NbTi2Se6 (C2/m)

NbTi2Se6 was built from NbPt2S6 (C2/m; itself made from PtS2 by substitution) by replacing S by Se, then replacing Pt by Ti.

PBE+D3(BJ): plane-wave DFT (VASP), gave the structure

Computing times, on virtual CPUs of a shared server
Method | k-points | One run
PBE+D3(BJ) (VASP) | 9×9×4 | 2.9 min on 4 CPUs
r2SCAN+rVV10 (VASP) | 9×9×4 | 4.9 min on 8 CPUs
One run is the wall time to compute the 9-atom cell from scratch, at fixed geometry with those k-points, plus any analysis of its bands, orbitals and charges, which differs between methods.

The density of states is a broadened average over interpolated bands, and can be 20% or more from the value at the Fermi level itself.

The crystal is monoclinic (C2/m). Its primitive cell in extended XYZ format, in Å:
9
Lattice="6.6687 -1.7285 -0.2384 6.6687 1.7285 -0.2384 -2.3356 0 8.1213" pbc="T T T"
Se 4.759 0 5.339
Se 1.032 0 5.138
Se 9.97 0 2.506
Se 6.242 0 2.305
Se 1.924 0 0.118
Se 9.077 0 7.527
Nb 6.669 0 -0.238
Ti 9.56 0 5.013
Ti 1.442 0 2.632

Method | Formation energy (eV/atom) | Volume per atom (Å³) | Density of states at E_F (states/eV per atom)
PBE+D3(BJ) | −1.020 | 20.59 | 0.45

It has no band gap in PBE+D3(BJ), and the states at the Fermi level are mainly Ti d, Se p and Nb d. The tight-binding model GFN1-xTB has no result, as it relaxes the crystal to another structure.